Relaxed structures: BaSrAgBi

Biaxial strain was applied to BaSrAgBi in the (111) plane. Positive strain is tensile. The atoms and the rest of the lattice relaxed, so that the only stress is the imposed one.

BaSrAgBi (F-43m), relaxed in r2SCAN (VASP):
{"group": "F-43m", "cell": {"a": 8.233}, "sites": [["Ag", "4d", 0.25, 0.25, 0.75], ["Ba", "4a", 0, 0, 0], ["Bi", "4c", 0.25, 0.25, 0.25], ["Sr", "4b", 0, 0, 0.5]]}

BaSrAgBi (F-43m), relaxed in PBEsol (Quantum ESPRESSO):
{"group": "F-43m", "cell": {"a": 8.105}, "sites": [["Ag", "4c", 0.25, 0.25, 0.25], ["Ba", "4a", 0, 0, 0], ["Bi", "4d", 0.25, 0.25, 0.75], ["Sr", "4b", 0, 0, 0.5]]}

BaSrAgBi (F-43m), relaxed in LDA (VASP):
{"group": "F-43m", "cell": {"a": 7.996}, "sites": [["Ag", "4c", 0.25, 0.25, 0.25], ["Ba", "4a", 0, 0, 0], ["Bi", "4d", 0.25, 0.25, 0.75], ["Sr", "4b", 0, 0, 0.5]]}

BaSrAgBi (F-43m), relaxed in LAK (VASP):
{"group": "F-43m", "cell": {"a": 8.414}, "sites": [["Ag", "4d", 0.25, 0.25, 0.75], ["Ba", "4a", 0, 0, 0], ["Bi", "4c", 0.25, 0.25, 0.25], ["Sr", "4b", 0, 0, 0.5]]}

BaSrAgBi (F-43m), relaxed in r2SCAN0 (VASP):
{"group": "F-43m", "cell": {"a": 8.233}, "sites": [["Ag", "4d", 0.25, 0.25, 0.75], ["Ba", "4a", 0, 0, 0], ["Bi", "4c", 0.25, 0.25, 0.25], ["Sr", "4b", 0, 0, 0.5]]}

BaSrAgBi (F-43m), relaxed in AM05 (SIESTA):
{"group": "F-43m", "cell": {"a": 8.172}, "sites": [["Ag", "4d", 0.25, 0.25, 0.75], ["Ba", "4a", 0, 0, 0], ["Bi", "4c", 0.25, 0.25, 0.25], ["Sr", "4b", 0, 0, 0.5]]}

BaSrAgBi (F-43m), -2% biaxial strain in the (111) plane, relaxed in r2SCAN (VASP):
{"group": "R3m", "cell": {"a": 5.705, "c": 14.529}, "sites": [["Ag", "3a", 0, 0, 0.2473], ["Ba", "3a", 0, 0, 0.9993], ["Bi", "3a", 0, 0, 0.7515], ["Sr", "3a", 0, 0, 0.5019]]}

BaSrAgBi (F-43m), -2% biaxial strain in the (111) plane, relaxed in PBEsol (Quantum ESPRESSO):
{"group": "R3m", "cell": {"a": 5.616, "c": 14.29}, "sites": [["Ag", "3a", 0, 0, 0.7527], ["Ba", "3a", 0, 0, 0.0009], ["Bi", "3a", 0, 0, 0.2485], ["Sr", "3a", 0, 0, 0.4979]]}

BaSrAgBi (F-43m), -2% biaxial strain in the (111) plane, relaxed in LDA (VASP):
{"group": "R3m", "cell": {"a": 5.541, "c": 14.111}, "sites": [["Ag", "3a", 0, 0, 0.7531], ["Ba", "3a", 0, 0, 0.0011], ["Bi", "3a", 0, 0, 0.2485], ["Sr", "3a", 0, 0, 0.4973]]}

BaSrAgBi (F-43m), -2% biaxial strain in the (111) plane, relaxed in LAK (VASP):
{"group": "R3m", "cell": {"a": 5.831, "c": 14.861}, "sites": [["Ag", "3a", 0, 0, 0.2474], ["Ba", "3a", 0, 0, 0.9995], ["Bi", "3a", 0, 0, 0.7515], ["Sr", "3a", 0, 0, 0.5016]]}

BaSrAgBi (F-43m), -2% biaxial strain in the (111) plane, relaxed in r2SCAN0 (VASP):
{"group": "R3m", "cell": {"a": 5.706, "c": 14.516}, "sites": [["Ag", "3a", 0, 0, 0.2477], ["Ba", "3a", 0, 0, 0.9994], ["Bi", "3a", 0, 0, 0.7514], ["Sr", "3a", 0, 0, 0.5015]]}

BaSrAgBi (F-43m), -2% biaxial strain in the (111) plane, relaxed in HSE06 (VASP):
{"group": "R3m", "cell": {"a": 5.73, "c": 14.565}, "sites": [["Ag", "3a", 0, 0, 0.2479], ["Ba", "3a", 0, 0, 0.9996], ["Bi", "3a", 0, 0, 0.7513], ["Sr", "3a", 0, 0, 0.5012]]}

BaSrAgBi (F-43m), -2% biaxial strain in the (111) plane, relaxed in AM05 (SIESTA):
{"group": "R3m", "cell": {"a": 5.663, "c": 14.39}, "sites": [["Ag", "3a", 0, 0, 0.2478], ["Ba", "3a", 0, 0, 0.9993], ["Bi", "3a", 0, 0, 0.7513], ["Sr", "3a", 0, 0, 0.5017]]}

BaSrAgBi (F-43m), -1% biaxial strain in the (111) plane, relaxed in r2SCAN (VASP):
{"group": "R3m", "cell": {"a": 5.763, "c": 14.383}, "sites": [["Ag", "3a", 0, 0, 0.2488], ["Ba", "3a", 0, 0, 0.9996], ["Bi", "3a", 0, 0, 0.7507], ["Sr", "3a", 0, 0, 0.5009]]}

BaSrAgBi (F-43m), -1% biaxial strain in the (111) plane, relaxed in PBEsol (Quantum ESPRESSO):
{"group": "R3m", "cell": {"a": 5.674, "c": 14.15}, "sites": [["Ag", "3a", 0, 0, 0.7511], ["Ba", "3a", 0, 0, 0.0005], ["Bi", "3a", 0, 0, 0.2494], ["Sr", "3a", 0, 0, 0.4991]]}

BaSrAgBi (F-43m), -1% biaxial strain in the (111) plane, relaxed in LDA (VASP):
{"group": "R3m", "cell": {"a": 5.598, "c": 13.968}, "sites": [["Ag", "3a", 0, 0, 0.2488], ["Ba", "3a", 0, 0, 0.9994], ["Bi", "3a", 0, 0, 0.7506], ["Sr", "3a", 0, 0, 0.5012]]}

BaSrAgBi (F-43m), -1% biaxial strain in the (111) plane, relaxed in LAK (VASP):
{"group": "R3m", "cell": {"a": 5.89, "c": 14.703}, "sites": [["Ag", "3a", 0, 0, 0.7512], ["Ba", "3a", 0, 0, 0.0003], ["Bi", "3a", 0, 0, 0.2493], ["Sr", "3a", 0, 0, 0.4992]]}

BaSrAgBi (F-43m), -1% biaxial strain in the (111) plane, relaxed in r2SCAN0 (VASP):
{"group": "R3m", "cell": {"a": 5.764, "c": 14.378}, "sites": [["Ag", "3a", 0, 0, 0.249], ["Ba", "3a", 0, 0, 0.9997], ["Bi", "3a", 0, 0, 0.7506], ["Sr", "3a", 0, 0, 0.5007]]}

BaSrAgBi (F-43m), -1% biaxial strain in the (111) plane, relaxed in HSE06 (VASP):
{"group": "R3m", "cell": {"a": 5.788, "c": 14.433}, "sites": [["Ag", "3a", 0, 0, 0.751], ["Ba", "3a", 0, 0, 0.0002], ["Bi", "3a", 0, 0, 0.2494], ["Sr", "3a", 0, 0, 0.4994]]}

BaSrAgBi (F-43m), -1% biaxial strain in the (111) plane, relaxed in AM05 (SIESTA):
{"group": "R3m", "cell": {"a": 5.721, "c": 14.274}, "sites": [["Ag", "3a", 0, 0, 0.249], ["Ba", "3a", 0, 0, 0.9996], ["Bi", "3a", 0, 0, 0.7506], ["Sr", "3a", 0, 0, 0.5009]]}

BaSrAgBi (F-43m), +1% biaxial strain in the (111) plane, relaxed in r2SCAN (VASP):
{"group": "R3m", "cell": {"a": 5.88, "c": 14.153}, "sites": [["Ag", "3a", 0, 0, 0.2509], ["Ba", "3a", 0, 0, 0.0004], ["Bi", "3a", 0, 0, 0.7495], ["Sr", "3a", 0, 0, 0.4993]]}

BaSrAgBi (F-43m), +1% biaxial strain in the (111) plane, relaxed in PBEsol (Quantum ESPRESSO):
{"group": "R3m", "cell": {"a": 5.788, "c": 13.937}, "sites": [["Ag", "3a", 0, 0, 0.2509], ["Ba", "3a", 0, 0, 0.0004], ["Bi", "3a", 0, 0, 0.7495], ["Sr", "3a", 0, 0, 0.4992]]}

BaSrAgBi (F-43m), +1% biaxial strain in the (111) plane, relaxed in LDA (VASP):
{"group": "R3m", "cell": {"a": 5.711, "c": 13.748}, "sites": [["Ag", "3a", 0, 0, 0.2509], ["Ba", "3a", 0, 0, 0.0006], ["Bi", "3a", 0, 0, 0.7495], ["Sr", "3a", 0, 0, 0.499]]}

BaSrAgBi (F-43m), +1% biaxial strain in the (111) plane, relaxed in LAK (VASP):
{"group": "R3m", "cell": {"a": 6.009, "c": 14.466}, "sites": [["Ag", "3a", 0, 0, 0.2506], ["Ba", "3a", 0, 0, 0.0003], ["Bi", "3a", 0, 0, 0.7495], ["Sr", "3a", 0, 0, 0.4995]]}

BaSrAgBi (F-43m), +1% biaxial strain in the (111) plane, relaxed in r2SCAN0 (VASP):
{"group": "R3m", "cell": {"a": 5.88, "c": 14.159}, "sites": [["Ag", "3a", 0, 0, 0.2508], ["Ba", "3a", 0, 0, 0.0003], ["Bi", "3a", 0, 0, 0.7495], ["Sr", "3a", 0, 0, 0.4994]]}

BaSrAgBi (F-43m), +1% biaxial strain in the (111) plane, relaxed in HSE06 (VASP):
{"group": "R3m", "cell": {"a": 5.905, "c": 14.225}, "sites": [["Ag", "3a", 0, 0, 0.2507], ["Ba", "3a", 0, 0, 0.0002], ["Bi", "3a", 0, 0, 0.7495], ["Sr", "3a", 0, 0, 0.4996]]}

BaSrAgBi (F-43m), +1% biaxial strain in the (111) plane, relaxed in AM05 (SIESTA):
{"group": "R3m", "cell": {"a": 5.837, "c": 14.066}, "sites": [["Ag", "3a", 0, 0, 0.2508], ["Ba", "3a", 0, 0, 0.0003], ["Bi", "3a", 0, 0, 0.7495], ["Sr", "3a", 0, 0, 0.4994]]}

BaSrAgBi (F-43m), +2% biaxial strain in the (111) plane, relaxed in r2SCAN (VASP):
{"group": "R3m", "cell": {"a": 5.938, "c": 14.059}, "sites": [["Ag", "3a", 0, 0, 0.2516], ["Ba", "3a", 0, 0, 0.0007], ["Bi", "3a", 0, 0, 0.749], ["Sr", "3a", 0, 0, 0.4987]]}

BaSrAgBi (F-43m), +2% biaxial strain in the (111) plane, relaxed in PBEsol (Quantum ESPRESSO):
{"group": "R3m", "cell": {"a": 5.846, "c": 13.849}, "sites": [["Ag", "3a", 0, 0, 0.2516], ["Ba", "3a", 0, 0, 0.0008], ["Bi", "3a", 0, 0, 0.749], ["Sr", "3a", 0, 0, 0.4985]]}

BaSrAgBi (F-43m), +2% biaxial strain in the (111) plane, relaxed in LDA (VASP):
{"group": "R3m", "cell": {"a": 5.767, "c": 13.658}, "sites": [["Ag", "3a", 0, 0, 0.2516], ["Ba", "3a", 0, 0, 0.0011], ["Bi", "3a", 0, 0, 0.7491], ["Sr", "3a", 0, 0, 0.4982]]}

BaSrAgBi (F-43m), +2% biaxial strain in the (111) plane, relaxed in LAK (VASP):
{"group": "R3m", "cell": {"a": 6.069, "c": 14.364}, "sites": [["Ag", "3a", 0, 0, 0.2514], ["Ba", "3a", 0, 0, 0.0006], ["Bi", "3a", 0, 0, 0.749], ["Sr", "3a", 0, 0, 0.499]]}

BaSrAgBi (F-43m), +2% biaxial strain in the (111) plane, relaxed in r2SCAN0 (VASP):
{"group": "R3m", "cell": {"a": 5.939, "c": 14.072}, "sites": [["Ag", "3a", 0, 0, 0.2514], ["Ba", "3a", 0, 0, 0.0006], ["Bi", "3a", 0, 0, 0.7491], ["Sr", "3a", 0, 0, 0.499]]}

BaSrAgBi (F-43m), +2% biaxial strain in the (111) plane, relaxed in HSE06 (VASP):
{"group": "R3m", "cell": {"a": 5.963, "c": 14.136}, "sites": [["Ag", "3a", 0, 0, 0.2514], ["Ba", "3a", 0, 0, 0.0004], ["Bi", "3a", 0, 0, 0.7491], ["Sr", "3a", 0, 0, 0.4992]]}

BaSrAgBi (F-43m), +2% biaxial strain in the (111) plane, relaxed in AM05 (SIESTA):
{"group": "R3m", "cell": {"a": 5.894, "c": 13.983}, "sites": [["Ag", "3a", 0, 0, 0.2514], ["Ba", "3a", 0, 0, 0.0007], ["Bi", "3a", 0, 0, 0.7491], ["Sr", "3a", 0, 0, 0.4988]]}

BaSrAgBi (F-43m), +2% biaxial strain in the (111) plane, other dimensions held, relaxed in r2SCAN (VASP):
{"group": "R3m", "cell": {"a": 5.938, "c": 14.259}, "sites": [["Ag", "3a", 0, 0, 0.251], ["Ba", "3a", 0, 0, 0.0004], ["Bi", "3a", 0, 0, 0.7494], ["Sr", "3a", 0, 0, 0.4993]]}

BaSrAgBi (F-43m), +2% biaxial strain in the (111) plane, other dimensions held, relaxed in PBEsol (Quantum ESPRESSO):
{"group": "R3m", "cell": {"a": 5.846, "c": 14.038}, "sites": [["Ag", "3a", 0, 0, 0.251], ["Ba", "3a", 0, 0, 0.0005], ["Bi", "3a", 0, 0, 0.7494], ["Sr", "3a", 0, 0, 0.4991]]}

BaSrAgBi (F-43m), +2% biaxial strain in the (111) plane, other dimensions held, relaxed in LDA (VASP):
{"group": "R3m", "cell": {"a": 5.767, "c": 13.85}, "sites": [["Ag", "3a", 0, 0, 0.2511], ["Ba", "3a", 0, 0, 0.0006], ["Bi", "3a", 0, 0, 0.7494], ["Sr", "3a", 0, 0, 0.4989]]}

BaSrAgBi (F-43m), +2% biaxial strain in the (111) plane, other dimensions held, relaxed in LAK (VASP):
{"group": "R3m", "cell": {"a": 6.069, "c": 14.574}, "sites": [["Ag", "3a", 0, 0, 0.2506], ["Ba", "3a", 0, 0, 0.0003], ["Bi", "3a", 0, 0, 0.7495], ["Sr", "3a", 0, 0, 0.4996]]}

BaSrAgBi (F-43m), +2% biaxial strain in the (111) plane, other dimensions held, relaxed in r2SCAN0 (VASP):
{"group": "R3m", "cell": {"a": 5.939, "c": 14.261}, "sites": [["Ag", "3a", 0, 0, 0.2509], ["Ba", "3a", 0, 0, 0.0003], ["Bi", "3a", 0, 0, 0.7494], ["Sr", "3a", 0, 0, 0.4994]]}

BaSrAgBi (F-43m), +2% biaxial strain in the (111) plane, other dimensions held, relaxed in HSE06 (VASP):
{"group": "R3m", "cell": {"a": 5.963, "c": 14.321}, "sites": [["Ag", "3a", 0, 0, 0.2509], ["Ba", "3a", 0, 0, 0.0002], ["Bi", "3a", 0, 0, 0.7494], ["Sr", "3a", 0, 0, 0.4995]]}

BaSrAgBi (F-43m), +2% biaxial strain in the (111) plane, other dimensions held, relaxed in AM05 (SIESTA):
{"group": "R3m", "cell": {"a": 5.894, "c": 14.155}, "sites": [["Ag", "3a", 0, 0, 0.2509], ["Ba", "3a", 0, 0, 0.0004], ["Bi", "3a", 0, 0, 0.7494], ["Sr", "3a", 0, 0, 0.4993]]}
